Relaxed structures: RuSn2

In RuSn2, every Sn atom was replaced by Ga, Ge or In. Each began in the structure of RuSn2, and the atoms and the lattice relaxed within its symmetry.

RuSn2 (I4/mcm), relaxed in r2SCAN (our DFT code):
{"group": "I4/mcm", "cell": {"a": 6.379, "c": 5.771}, "sites": [["Ru", "4a", 0, 0, 0.25], ["Sn", "8h", 0.1632, 0.3368, 0.5]]}

RuSn2 (I4/mcm), relaxed in vdW-DF-cx (VASP):
{"group": "I4/mcm", "cell": {"a": 6.365, "c": 5.725}, "sites": [["Ru", "4a", 0, 0, 0.25], ["Sn", "8h", 0.1626, 0.3374, 0.5]]}

RuSn2 (I4/mcm), relaxed in r2SCAN-L (VASP):
{"group": "I4/mcm", "cell": {"a": 6.415, "c": 5.805}, "sites": [["Ru", "4a", 0, 0, 0.25], ["Sn", "8h", 0.1625, 0.3375, 0.5]]}

RuSn2 (I4/mcm), relaxed in r2SCAN+SOC (our DFT code):
{"group": "I4/mcm", "cell": {"a": 6.375, "c": 5.776}, "sites": [["Ru", "4a", 0, 0, 0.25], ["Sn", "8h", 0.1633, 0.3367, 0.5]]}

RuSn2 (I4/mcm), relaxed in HSE06 (our DFT code):
{"group": "I4/mcm", "cell": {"a": 6.331, "c": 5.767}, "sites": [["Ru", "4a", 0, 0, 0.25], ["Sn", "8h", 0.1643, 0.3357, 0.5]]}

RuGa2 (P4/mmm), relaxed in r2SCAN (our DFT code):
{"group": "P4/mmm", "cell": {"a": 4.198, "c": 2.847}, "sites": [["Ga", "2f", 0, 0.5, 0], ["Ru", "1b", 0, 0, 0.5]]}

RuGa2 (P4/mmm), relaxed in vdW-DF-cx (VASP):
{"group": "P4/mmm", "cell": {"a": 4.186, "c": 2.85}, "sites": [["Ga", "2f", 0, 0.5, 0], ["Ru", "1b", 0, 0, 0.5]]}

RuGa2 (P4/mmm), relaxed in r2SCAN-L (VASP):
{"group": "P4/mmm", "cell": {"a": 4.214, "c": 2.865}, "sites": [["Ga", "2f", 0, 0.5, 0], ["Ru", "1b", 0, 0, 0.5]]}

RuGa2 (P4/mmm), relaxed in r2SCAN+SOC (our DFT code):
{"group": "P4/mmm", "cell": {"a": 4.197, "c": 2.847}, "sites": [["Ga", "2f", 0, 0.5, 0], ["Ru", "1b", 0, 0, 0.5]]}

RuGa2 (P4/mmm), relaxed in HSE06 (our DFT code):
{"group": "P4/mmm", "cell": {"a": 4.191, "c": 2.848}, "sites": [["Ga", "2f", 0, 0.5, 0], ["Ru", "1b", 0, 0, 0.5]]}

RuGe2 (I4/mcm), unstable to distortion according to a learned potential, relaxed in PBEsol (our DFT code):
{"group": "I4/mcm", "cell": {"a": 5.785, "c": 5.485}, "sites": [["Ge", "8h", 0.1542, 0.3458, 0.5], ["Ru", "4a", 0, 0, 0.25]]}

RuGe2 (I4/mcm), unstable to distortion according to a learned potential, relaxed in vdW-DF-cx (VASP):
{"group": "I4/mcm", "cell": {"a": 5.834, "c": 5.51}, "sites": [["Ge", "8h", 0.1545, 0.3455, 0.5], ["Ru", "4a", 0, 0, 0.25]]}

RuGe2 (I4/mcm), unstable to distortion according to a learned potential, relaxed in r2SCAN-L (VASP):
{"group": "I4/mcm", "cell": {"a": 5.83, "c": 5.572}, "sites": [["Ge", "8h", 0.1536, 0.3464, 0.5], ["Ru", "4a", 0, 0, 0.25]]}

RuGe2 (I4/mcm), unstable to distortion according to a learned potential, relaxed in r2SCAN+SOC (our DFT code):
{"group": "I4/mcm", "cell": {"a": 5.798, "c": 5.538}, "sites": [["Ge", "8h", 0.1537, 0.3463, 0.5], ["Ru", "4a", 0, 0, 0.25]]}

RuGe2 (I4/mcm), unstable to distortion according to a learned potential, relaxed in HSE06 (our DFT code):
{"group": "I4/mcm", "cell": {"a": 5.769, "c": 5.508}, "sites": [["Ge", "8h", 0.1544, 0.3456, 0.5], ["Ru", "4a", 0, 0, 0.25]]}

RuIn2 (P4/mmm), relaxed in vdW-DF-cx (VASP):
{"group": "P4/mmm", "cell": {"a": 4.536, "c": 3.04}, "sites": [["In", "2f", 0, 0.5, 0], ["Ru", "1b", 0, 0, 0.5]]}

RuIn2 (P4/mmm), relaxed in r2SCAN-L (VASP):
{"group": "P4/mmm", "cell": {"a": 4.588, "c": 3.067}, "sites": [["In", "2f", 0, 0.5, 0], ["Ru", "1b", 0, 0, 0.5]]}

RuIn2 (P4/mmm), relaxed in r2SCAN+SOC (our DFT code):
{"group": "P4/mmm", "cell": {"a": 4.554, "c": 3.045}, "sites": [["In", "2f", 0, 0.5, 0], ["Ru", "1b", 0, 0, 0.5]]}

RuIn2 (I4/mcm), held on the lattice of RuSn2, relaxed in r2SCAN (our DFT code):
{"group": "I4/mcm", "cell": {"a": 6.379, "c": 5.771}, "sites": [["In", "8h", 0.219, 0.281, 0.5], ["Ru", "4a", 0, 0, 0.25]]}

RuIn2 (I4/mcm), held on the lattice of RuSn2, relaxed in PBEsol (our DFT code):
{"group": "I4/mcm", "cell": {"a": 6.356, "c": 5.712}, "sites": [["In", "8h", 0.195, 0.305, 0.5], ["Ru", "4a", 0, 0, 0.25]]}

RuIn2 (I4/mcm), held on the lattice of RuSn2, relaxed in vdW-DF-cx (VASP):
{"group": "I4/mcm", "cell": {"a": 6.365, "c": 5.725}, "sites": [["In", "8h", 0.1892, 0.3108, 0.5], ["Ru", "4a", 0, 0, 0.25]]}

RuIn2 (I4/mcm), held on the lattice of RuSn2, relaxed in r2SCAN+SOC (our DFT code):
{"group": "I4/mcm", "cell": {"a": 6.375, "c": 5.776}, "sites": [["In", "8h", 0.2194, 0.2806, 0.5], ["Ru", "4a", 0, 0, 0.25]]}

RuIn2 (I4/mcm), held on the lattice of RuSn2, relaxed in HSE06 (our DFT code):
{"group": "I4/mcm", "cell": {"a": 6.331, "c": 5.767}, "sites": [["In", "8h", 0.2122, 0.2878, 0.5], ["Ru", "4a", 0, 0, 0.25]]}
